Relaxed structures: Si2GeSn

In Si2GeSn, a fraction x of the Ge atoms was replaced by C. Every composition used one cell of 8 atoms with 2 of these sites, and the atoms and the lattice relaxed.

Si2GeSn (Ama2), relaxed in r2SCAN (VASP):
{"group": "Ama2", "cell": {"a": 4.049, "b": 11.612, "c": 8.224}, "sites": [["Ge", "4b", 0.25, 0.3067, 0.0506], ["Si", "4b", 0.25, 0.3102, 0.575], ["Si", "4b", 0.25, 0.4382, 0.8094], ["Sn", "4b", 0.25, 0.4246, 0.315]]}

Si2GeSn (Ama2), relaxed in PBEsol (VASP):
{"group": "Ama2", "cell": {"a": 4.006, "b": 11.63, "c": 8.225}, "sites": [["Ge", "4b", 0.25, 0.3066, 0.0491], ["Si", "4b", 0.25, 0.3106, 0.5766], ["Si", "4b", 0.25, 0.4384, 0.8094], ["Sn", "4b", 0.25, 0.4228, 0.3149]]}

Si2GeSn (Ama2), relaxed in r2SCAN-L (VASP):
{"group": "Ama2", "cell": {"a": 4.044, "b": 11.632, "c": 8.237}, "sites": [["Ge", "4b", 0.25, 0.3066, 0.0502], ["Si", "4b", 0.25, 0.3106, 0.5756], ["Si", "4b", 0.25, 0.4385, 0.809], ["Sn", "4b", 0.25, 0.4242, 0.3152]]}

Si2CSn (Ama2), relaxed in PBEsol (VASP):
{"group": "Ama2", "cell": {"a": 3.145, "b": 10.99, "c": 7.894}, "sites": [["C", "4b", 0.25, 0.313, 0.0412], ["Si", "4b", 0.25, 0.2817, 0.5768], ["Si", "4b", 0.25, 0.4077, 0.8368], ["Sn", "4b", 0.25, 0.394, 0.2953]]}

Si2CSn (Ama2), relaxed in r2SCAN-L (VASP):
{"group": "Ama2", "cell": {"a": 3.193, "b": 11.109, "c": 7.814}, "sites": [["C", "4b", 0.25, 0.3119, 0.0416], ["Si", "4b", 0.25, 0.281, 0.5756], ["Si", "4b", 0.25, 0.409, 0.8368], ["Sn", "4b", 0.25, 0.3971, 0.296]]}
